Relaxed structures: Ni2CuSb

Films of Ni2CuSb with (110) faces were cut to different thicknesses. Each has the bulk's composition, and bare surfaces. The in-plane lattice was held at the bulk's, and all atoms relaxed.

Ni2CuSb (Fm-3m), relaxed in BLYP (SIESTA):
{"group": "Fm-3m", "cell": {"a": 6.144}, "sites": [["Cu", "4a", 0, 0, 0], ["Ni", "8c", 0.25, 0.25, 0.25], ["Sb", "4b", 0, 0, 0.5]]}

The (110) surface of Ni2CuSb (Fm-3m), 4.2 Å film, relaxed in r2SCAN (our DFT code):
8
Lattice="4.1889 0 0 0 5.9241 0 0 0 15.0864" pbc="T T F"
Sb 2.094 0 6.244
Cu 2.094 2.962 6.432
Ni 0 1.508 6.753
Ni 0 4.416 6.753
Ni 2.094 1.454 8.333
Ni 2.094 4.47 8.333
Cu 0 0 8.655
Sb 0 2.962 8.843

The (110) surface of Ni2CuSb (Fm-3m), 4.2 Å film, relaxed in PBEsol (our DFT code):
8
Lattice="4.1728 0 0 0 5.9012 0 0 0 15.0864" pbc="T T F"
Sb 2.086 0 6.247
Cu 2.086 2.951 6.438
Ni 0 1.513 6.75
Ni 0 4.388 6.75
Ni 2.086 1.437 8.337
Ni 2.086 4.464 8.337
Cu 0 0 8.648
Sb 0 2.951 8.84

The (110) surface of Ni2CuSb (Fm-3m), 4.2 Å film, relaxed in r2SCAN+rVV10 (our DFT code):
8
Lattice="4.1726 0 0 0 5.901 0 0 0 15.0864" pbc="T T F"
Sb 2.086 0 6.239
Cu 2.086 2.95 6.43
Ni 0 1.506 6.754
Ni 0 4.395 6.754
Ni 2.086 1.445 8.333
Ni 2.086 4.456 8.333
Cu 0 0 8.656
Sb 0 2.95 8.848

The (110) surface of Ni2CuSb (Fm-3m), 4.2 Å film, relaxed in BLYP (SIESTA):
8
Lattice="4.3444 0 0 0 6.144 0 0 0 15.0864" pbc="T T F"
Sb 2.172 0 6.113
Cu 2.172 3.072 6.469
Ni 0 1.669 6.777
Ni 0 4.475 6.777
Ni 2.172 1.403 8.31
Ni 2.172 4.741 8.31
Cu 0 0 8.618
Sb 0 3.072 8.974

The (110) surface of Ni2CuSb (Fm-3m), 6.3 Å film, relaxed in r2SCAN (our DFT code):
12
Lattice="4.1889 0 0 0 5.9241 0 0 0 17.1728" pbc="T T F"
Sb 2.094 0 6.281
Ni 0 1.428 6.641
Cu 2.094 2.962 6.631
Ni 0 4.496 6.641
Cu 0 0 8.586
Ni 2.094 1.32 8.586
Sb 0 2.962 8.586
Ni 2.094 4.604 8.586
Ni 0 1.428 10.532
Cu 2.094 2.962 10.542
Ni 0 4.496 10.532
Sb 2.094 0 10.891

The (110) surface of Ni2CuSb (Fm-3m), 6.3 Å film, relaxed in PBEsol (our DFT code):
12
Lattice="4.1728 0 0 0 5.9012 0 0 0 17.1728" pbc="T T F"
Sb 2.086 0 6.295
Ni 0 1.43 6.64
Cu 2.086 2.951 6.625
Ni 0 4.471 6.64
Cu 0 0 8.586
Ni 2.086 1.318 8.586
Sb 0 2.951 8.586
Ni 2.086 4.583 8.586
Ni 0 1.43 10.533
Cu 2.086 2.951 10.548
Ni 0 4.471 10.533
Sb 2.086 0 10.877

The (110) surface of Ni2CuSb (Fm-3m), 6.3 Å film, relaxed in r2SCAN+rVV10 (our DFT code):
12
Lattice="4.1726 0 0 0 5.901 0 0 0 17.1728" pbc="T T F"
Sb 2.086 0 6.285
Ni 0 1.426 6.642
Cu 2.086 2.95 6.631
Ni 0 4.475 6.642
Cu 0 0 8.586
Ni 2.086 1.317 8.586
Sb 0 2.95 8.586
Ni 2.086 4.584 8.586
Ni 0 1.426 10.531
Cu 2.086 2.95 10.541
Ni 0 4.475 10.531
Sb 2.086 0 10.888

The (110) surface of Ni2CuSb (Fm-3m), 6.3 Å film, relaxed in BLYP (SIESTA):
12
Lattice="4.3444 0 0 0 6.144 0 0 0 17.1728" pbc="T T F"
Sb 2.172 0 6.12
Ni 0 1.472 6.61
Cu 2.172 3.072 6.557
Ni 0 4.672 6.61
Cu 0 0 8.586
Ni 2.172 1.337 8.586
Sb 0 3.072 8.586
Ni 2.172 4.807 8.586
Ni 0 1.472 10.563
Cu 2.172 3.072 10.616
Ni 0 4.672 10.563
Sb 2.172 0 11.053

The (110) surface of Ni2CuSb (Fm-3m), 8.3 Å film, relaxed in r2SCAN (our DFT code):
16
Lattice="4.1889 0 0 0 5.9241 0 0 0 19.2592" pbc="T T F"
Sb 2.094 0 6.096
Cu 2.094 2.962 6.578
Ni 0 1.298 6.789
Ni 0 4.626 6.789
Ni 2.094 1.313 8.421
Ni 2.094 4.611 8.421
Sb 0 2.962 8.597
Cu 0 0 8.884
Cu 2.094 2.962 10.375
Sb 2.094 0 10.662
Ni 0 1.649 10.838
Ni 0 4.275 10.838
Ni 2.094 1.664 12.47
Ni 2.094 4.26 12.47
Cu 0 0 12.681
Sb 0 2.962 13.163

The (110) surface of Ni2CuSb (Fm-3m), 8.3 Å film, relaxed in PBEsol (our DFT code):
16
Lattice="4.1728 0 0 0 5.9012 0 0 0 19.2592" pbc="T T F"
Sb 2.086 0 6.114
Cu 2.086 2.951 6.575
Ni 0 1.306 6.789
Ni 0 4.596 6.789
Ni 2.086 1.313 8.42
Ni 2.086 4.588 8.42
Sb 0 2.951 8.611
Cu 0 0 8.878
Cu 2.086 2.951 10.381
Sb 2.086 0 10.648
Ni 0 1.637 10.839
Ni 0 4.264 10.839
Ni 2.086 1.645 12.47
Ni 2.086 4.256 12.47
Cu 0 0 12.685
Sb 0 2.951 13.145

The (110) surface of Ni2CuSb (Fm-3m), 8.3 Å film, relaxed in r2SCAN+rVV10 (our DFT code):
16
Lattice="4.1726 0 0 0 5.901 0 0 0 19.2592" pbc="T T F"
Sb 2.086 0 6.103
Cu 2.086 2.95 6.578
Ni 0 1.299 6.791
Ni 0 4.602 6.791
Ni 2.086 1.312 8.425
Ni 2.086 4.589 8.425
Sb 0 2.95 8.604
Cu 0 0 8.88
Cu 2.086 2.95 10.379
Sb 2.086 0 10.655
Ni 0 1.638 10.834
Ni 0 4.263 10.834
Ni 2.086 1.651 12.468
Ni 2.086 4.25 12.468
Cu 0 0 12.681
Sb 0 2.95 13.156

The (110) surface of Ni2CuSb (Fm-3m), 8.3 Å film, relaxed in BLYP (SIESTA):
16
Lattice="4.3444 0 0 0 6.144 0 0 0 19.2592" pbc="T T F"
Sb 2.172 0 5.912
Cu 2.172 3.072 6.476
Ni 0 1.319 6.745
Ni 0 4.824 6.745
Ni 2.172 1.345 8.332
Ni 2.172 4.799 8.332
Sb 0 3.072 8.579
Cu 0 0 8.875
Cu 2.172 3.072 10.384
Sb 2.172 0 10.68
Ni 0 1.727 10.928
Ni 0 4.417 10.928
Ni 2.172 1.753 12.514
Ni 2.172 4.391 12.514
Cu 0 0 12.783
Sb 0 3.072 13.347

The (110) surface of Ni2CuSb (Fm-3m), 10.4 Å film, relaxed in r2SCAN (our DFT code):
20
Lattice="4.1889 0 0 0 5.9241 0 0 0 21.3455" pbc="T T F"
Sb 2.094 0 6.207
Cu 2.094 2.962 6.56
Ni 0 1.353 6.7
Ni 0 4.571 6.7
Ni 2.094 1.378 8.503
Ni 2.094 4.546 8.503
Sb 0 2.962 8.562
Cu 0 0 8.727
Sb 2.094 0 10.673
Ni 0 1.552 10.673
Cu 2.094 2.962 10.673
Ni 0 4.372 10.673
Cu 0 0 12.618
Ni 2.094 1.378 12.843
Sb 0 2.962 12.783
Ni 2.094 4.546 12.843
Ni 0 1.353 14.645
Ni 0 4.571 14.645
Cu 2.094 2.962 14.785
Sb 2.094 0 15.138

The (110) surface of Ni2CuSb (Fm-3m), 10.4 Å film, relaxed in PBEsol (our DFT code):
20
Lattice="4.1728 0 0 0 5.9012 0 0 0 21.3455" pbc="T T F"
Sb 2.086 0 6.232
Cu 2.086 2.951 6.566
Ni 0 1.361 6.703
Ni 0 4.54 6.703
Ni 2.086 1.376 8.516
Ni 2.086 4.525 8.516
Sb 0 2.951 8.574
Cu 0 0 8.723
Sb 2.086 0 10.673
Ni 0 1.54 10.673
Cu 2.086 2.951 10.673
Ni 0 4.361 10.673
Cu 0 0 12.622
Ni 2.086 1.376 12.83
Sb 0 2.951 12.771
Ni 2.086 4.525 12.83
Ni 0 1.361 14.642
Ni 0 4.54 14.642
Cu 2.086 2.951 14.78
Sb 2.086 0 15.114

The (110) surface of Ni2CuSb (Fm-3m), 10.4 Å film, relaxed in r2SCAN+rVV10 (our DFT code):
20
Lattice="4.1726 0 0 0 5.901 0 0 0 21.3455" pbc="T T F"
Sb 2.086 0 6.22
Cu 2.086 2.95 6.565
Ni 0 1.358 6.705
Ni 0 4.543 6.705
Ni 2.086 1.376 8.512
Ni 2.086 4.525 8.512
Sb 0 2.95 8.574
Cu 0 0 8.725
Sb 2.086 0 10.673
Ni 0 1.538 10.673
Cu 2.086 2.95 10.673
Ni 0 4.363 10.673
Cu 0 0 12.621
Ni 2.086 1.376 12.834
Sb 0 2.95 12.771
Ni 2.086 4.525 12.834
Ni 0 1.358 14.64
Ni 0 4.543 14.64
Cu 2.086 2.95 14.78
Sb 2.086 0 15.126

The (110) surface of Ni2CuSb (Fm-3m), 10.4 Å film, relaxed in BLYP (SIESTA):
20
Lattice="4.3444 0 0 0 6.144 0 0 0 21.3455" pbc="T T F"
Sb 2.172 0 5.912
Cu 2.172 3.072 6.412
Ni 0 1.367 6.622
Ni 0 4.777 6.622
Ni 2.172 1.39 8.338
Ni 2.172 4.754 8.338
Sb 0 3.072 8.504
Cu 0 0 8.682
Sb 2.172 0 10.673
Ni 0 1.621 10.673
Cu 2.172 3.072 10.673
Ni 0 4.523 10.673
Cu 0 0 12.664
Sb 0 3.072 12.841
Ni 2.172 1.39 13.007
Ni 2.172 4.754 13.007
Ni 0 1.367 14.723
Ni 0 4.777 14.723
Cu 2.172 3.072 14.934
Sb 2.172 0 15.434
